RuCu2 (Immm)

RuCu2 was derived from AgCu2 (Immm) by replacing Ag by Ru.

Our DFT code relaxed the cell in PBEsol, with our DFT code's soft PAW datasets, plane waves to 420 eV, Gaussian smearing of 0.1 eV. A copy was also relaxed with the machine-learned potential MACE-MPA-0.

Computing times, on virtual CPUs of a shared AMD EPYC server
Method | k-points | One run
PBEsol (our DFT code) | 14×14×14 | 36 s on 1 CPU
r2SCAN (our DFT code) | 14×14×14 | 65 s on 1 CPU
MS1 (VASP) | 14×14×14 | not given
HSE06 (our DFT code) | 11×11×11 | 41 s on 4 CPUs
MACE-MPA-0 | n/a | under 1 s on 1 CPU
One run is the wall time to compute the 3-atom cell from scratch, at fixed geometry with those k-points, plus any analysis of its bands, orbitals and charges, which differs between methods.

The plasma energy is the unscreened one, from the bands' slopes on the Fermi surface, which was sampled on a fine grid of its own, and not on the k-mesh. It is not the plasmon's energy, which is shifted by transitions between bands. Among metals that have been measured, Drude fits to optical data mostly come within 10% of such values for simple and noble metals. They are up to about 40% lower for transition metals and their compounds, and lower still for strongly correlated ones. The mean over directions is a root mean square. The resistivity is only the part that phonons cause in a perfect, ordered crystal, by the Boltzmann equation with harmonic phonons and no thermal expansion. In tests, half of 74 compounds measured 1.1 to 2 times r2SCAN's value, or 1.2 to 2.1 times PBEsol's, in part from their defects. A quarter measured more, carbides often several times as much, and a few about a third less than was computed. The mean over directions is the inverse of the mean conductivity, and is near a polycrystal's value.

data_RuCu2
_symmetry_space_group_name_H-M 'Immm'
_symmetry_Int_Tables_number 71
_cell_length_a 2.475
_cell_length_b 3.725
_cell_length_c 7.928
_cell_angle_alpha 90
_cell_angle_beta 90
_cell_angle_gamma 90
loop_
_atom_site_label
_atom_site_fract_x
_atom_site_fract_y
_atom_site_fract_z
Cu1 0 0 0.3306
Ru1 0 0 0

Property | Method and value
Formation energy (eV/atom) | PBEsol gives 0.319, MACE-MPA-0 gives 0.305
Volume per atom (Å³) | PBEsol gives 12.18, MACE-MPA-0 gives 12.71
Resistivity from phonons at 300 K (mean over directions), in μΩ cm | PBEsol gives 11.74
Drude plasma energy (mean over directions), in eV | PBEsol gives 6.35

It has no band gap in PBEsol, and the states at the Fermi level are mainly Ru d and Cu d. It has none in HSE06 either.

At 0 K, PBEsol finds no imaginary vibration in a supercell of 375 atoms. In PBEsol it is unstable against its elements.